Monoclinic Cd2Mg6Hg2S8TeSe from first principles

This crystal was built from CdZn4S4Te (R3m; itself made from ZnS by substitution) by replacing 50% of the Te by Se in an ordered pattern, then replacing Zn by Hg, then replacing 75% of the Hg by Mg in an ordered pattern.

We optimised the atoms and lattice with plane-wave PBEsol in VASP, keeping the symmetry. We then ran the hybrid r2SCANh (VASP) on the result.

Computing times, on virtual CPUs of a shared server
Method | k-points | One run
PBEsol (VASP) | 5×3×1 | 5.1 min on 1 CPU
r2SCANh (VASP) | 3×2×1 | 5.9 min on 4 CPUs
One run is the wall time to compute the 20-atom cell from scratch, at fixed geometry with those k-points, plus any analysis of its bands, orbitals and charges, which differs between methods.

Spin-orbit coupling is left out of the properties listed below, though the crystal holds Hg and Te. The formation energy's elemental references include the S8 molecule.

The crystal is monoclinic (Pm). Its primitive cell in fractional coordinates:
a, b, c = 4.136, 7.103, 17.046 Å; α, β, γ = 98.24°, 90°, 90°
S 0 0.0839 0.2577
S 0.5 0.5897 0.2537
S 0.5 0.9911 0.4584
S 0 0.4902 0.4544
S 0 0.2219 0.6478
S 0.5 0.7163 0.6386
S 0 0.9562 0.8384
S 0.5 0.4406 0.8402
Mg 0 0.737 0.2083
Mg 0.5 0.2398 0.22
Mg 0.5 0.0425 0.6035
Mg 0 0.5356 0.5996
Mg 0 0.2719 0.7938
Mg 0 0.971 0.981
Hg 0.5 0.7601 0.7895
Hg 0.5 0.491 0.9927
Cd 0 0.1365 0.4073
Cd 0.5 0.6408 0.4044
Se 0 0.689 0.0544
Te 0.5 0.1614 0.0563

Property | PBEsol | r2SCANh
Band gap (eV) | 0.48 | 1.53
Formation energy (eV/atom) | −0.928 | n/a
Volume per atom (Å³) | 24.78 | n/a

In PBEsol the gap is direct in this ordered cell; the valence edge is mainly Te p and Se p. Local-orbital LDA in the program CP2K has no result, as its relaxation didn't settle in 14 steps.

At 0 K, the machine-learned potential MACE-MPA-0 finds no imaginary vibration in a supercell of 40 atoms.